Relaxed structures: Ti2Mn2Co2GaAl

In Ti2Mn2Co2GaAl, every Co atom was replaced by Ni or Ir. Each began in the structure of Ti2Mn2Co2GaAl, and the atoms and the lattice relaxed within its symmetry.

Ti2Mn2Co2GaAl (P-4m2), spin-polarized, relaxed in LDA (our DFT code):
{"group": "P-4m2", "cell": {"a": 4.046, "c": 5.725}, "sites": [["Al", "1d", 0, 0, 0.5], ["Co", "2g", 0, 0.5, 0.7479], ["Ga", "1b", 0.5, 0.5, 0], ["Mn", "2g", 0, 0.5, 0.2499], ["Ti", "1a", 0, 0, 0], ["Ti", "1c", 0.5, 0.5, 0.5]]}

Ti2Mn2Ni2GaAl (P-4m2), relaxed in LDA (our DFT code):
{"group": "P-4m2", "cell": {"a": 4.061, "c": 5.744}, "sites": [["Al", "1d", 0, 0, 0.5], ["Ga", "1b", 0.5, 0.5, 0], ["Mn", "2g", 0, 0.5, 0.2499], ["Ni", "2g", 0, 0.5, 0.7483], ["Ti", "1a", 0, 0, 0], ["Ti", "1c", 0.5, 0.5, 0.5]]}

Ti2Mn2Ni2GaAl (P-4m2), relaxed in r2SCAN (our DFT code):
{"group": "P-4m2", "cell": {"a": 4.125, "c": 5.834}, "sites": [["Al", "1d", 0, 0, 0.5], ["Ga", "1b", 0.5, 0.5, 0], ["Mn", "2g", 0, 0.5, 0.2501], ["Ni", "2g", 0, 0.5, 0.7479], ["Ti", "1a", 0, 0, 0], ["Ti", "1c", 0.5, 0.5, 0.5]]}

Ti2Mn2Ir2GaAl (P-4m2), spin-polarized, relaxed in LDA (our DFT code):
{"group": "P-4m2", "cell": {"a": 4.179, "c": 5.914}, "sites": [["Al", "1d", 0, 0, 0.5], ["Ga", "1b", 0.5, 0.5, 0], ["Ir", "2g", 0, 0.5, 0.7468], ["Mn", "2g", 0, 0.5, 0.2498], ["Ti", "1a", 0, 0, 0], ["Ti", "1c", 0.5, 0.5, 0.5]]}

Ti2Mn2Ir2GaAl (P-4m2), spin-polarized, relaxed in r2SCAN (our DFT code) (doubtful):
{"group": "P-4m2", "cell": {"a": 4.292, "c": 6.254}, "sites": [["Al", "1d", 0, 0, 0.5], ["Ga", "1b", 0.5, 0.5, 0], ["Ir", "2g", 0, 0.5, 0.7397], ["Mn", "2g", 0, 0.5, 0.2454], ["Ti", "1a", 0, 0, 0], ["Ti", "1c", 0.5, 0.5, 0.5]]}

Ti2Mn2Ir2GaAl (P-4m2), held on the lattice of Ti2Mn2Co2GaAl, spin-polarized, relaxed in PBEsol (VASP):
{"group": "P-4m2", "cell": {"a": 4.089, "c": 5.786}, "sites": [["Al", "1d", 0, 0, 0.5], ["Ga", "1b", 0.5, 0.5, 0], ["Ir", "2g", 0, 0.5, 0.7468], ["Mn", "2g", 0, 0.5, 0.2503], ["Ti", "1a", 0, 0, 0], ["Ti", "1c", 0.5, 0.5, 0.5]]}

Ti2Mn2Ir2GaAl (P-4m2), held on the lattice of Ti2Mn2Co2GaAl, spin-polarized, relaxed in LDA (our DFT code):
{"group": "P-4m2", "cell": {"a": 4.046, "c": 5.725}, "sites": [["Al", "1d", 0, 0, 0.5], ["Ga", "1b", 0.5, 0.5, 0], ["Ir", "2g", 0, 0.5, 0.7468], ["Mn", "2g", 0, 0.5, 0.2503], ["Ti", "1a", 0, 0, 0], ["Ti", "1c", 0.5, 0.5, 0.5]]}

Ti2Mn2Ir2GaAl (P-4m2), held on the lattice of Ti2Mn2Co2GaAl, spin-polarized, relaxed in r2SCAN (our DFT code) (doubtful):
{"group": "P-4m2", "cell": {"a": 4.246, "c": 6.006}, "sites": [["Al", "1d", 0, 0, 0.5], ["Ga", "1b", 0.5, 0.5, 0], ["Ir", "2g", 0, 0.5, 0.7417], ["Mn", "2g", 0, 0.5, 0.2462], ["Ti", "1a", 0, 0, 0], ["Ti", "1c", 0.5, 0.5, 0.5]]}
